Relaxed structures: Cu3BiO4

In Cu3BiO4, one O atom in 16 was replaced by S or Cl. All runs used one cell of 32 atoms, in which the atoms and the lattice relaxed.

S substituting for O in Cu3BiO4 (Pm-3n), 1 in 16, relaxed in r2SCAN:
{"group": "R32", "cell": {"a": 8.069, "c": 20.339}, "sites": [["Bi", "6c", 0, 0, 0.1346], ["Bi", "6c", 0, 0, 0.377], ["Cu", "9d", 0, 0.2719, 0], ["Cu", "9e", 0, 0.2466, 0.5], ["Cu", "18f", 0.0034, 0.7479, 0.7496], ["O", "3b", 0, 0, 0.5], ["O", "6c", 0, 0, 0.2516], ["O", "9d", 0, 0.5155, 0], ["O", "9e", 0, 0.5014, 0.5], ["O", "18f", 0.0104, 0.4992, 0.2464], ["S", "3a", 0, 0, 0]]}

S substituting for O in Cu3BiO4 (Pm-3n), 1 in 16, relaxed in PBEsol:
{"group": "R32", "cell": {"a": 8.033, "c": 20.233}, "sites": [["Bi", "6c", 0, 0, 0.1339], ["Bi", "6c", 0, 0, 0.3765], ["Cu", "9d", 0, 0.2716, 0], ["Cu", "9e", 0, 0.247, 0.5], ["Cu", "18f", 0.0038, 0.7484, 0.7497], ["O", "3b", 0, 0, 0.5], ["O", "6c", 0, 0, 0.2524], ["O", "9d", 0, 0.5156, 0], ["O", "9e", 0, 0.5013, 0.5], ["O", "18f", 0.0082, 0.4985, 0.2466], ["S", "3a", 0, 0, 0]]}

Cl substituting for O in Cu3BiO4 (Pm-3n), 1 in 16, relaxed in r2SCAN:
{"group": "R32", "cell": {"a": 8.136, "c": 20.212}, "sites": [["Bi", "6c", 0, 0, 0.1409], ["Bi", "6c", 0, 0, 0.3793], ["Cl", "3a", 0, 0, 0], ["Cu", "9d", 0, 0.2817, 0], ["Cu", "9e", 0, 0.251, 0.5], ["Cu", "18f", 0.0065, 0.7421, 0.7486], ["O", "3b", 0, 0, 0.5], ["O", "6c", 0, 0, 0.25], ["O", "9d", 0, 0.5254, 0], ["O", "9e", 0, 0.5097, 0.5], ["O", "18f", 0.0104, 0.4901, 0.2484]]}

Cl substituting for O in Cu3BiO4 (Pm-3n), 1 in 16, relaxed in PBEsol:
{"group": "R32", "cell": {"a": 8.086, "c": 20.109}, "sites": [["Bi", "6c", 0, 0, 0.1394], ["Bi", "6c", 0, 0, 0.3782], ["Cl", "3a", 0, 0, 0], ["Cu", "9d", 0, 0.2801, 0], ["Cu", "9e", 0, 0.2507, 0.5], ["Cu", "18f", 0.0064, 0.7435, 0.7489], ["O", "3b", 0, 0, 0.5], ["O", "6c", 0, 0, 0.251], ["O", "9d", 0, 0.5243, 0], ["O", "9e", 0, 0.5081, 0.5], ["O", "18f", 0.0072, 0.4903, 0.2483]]}
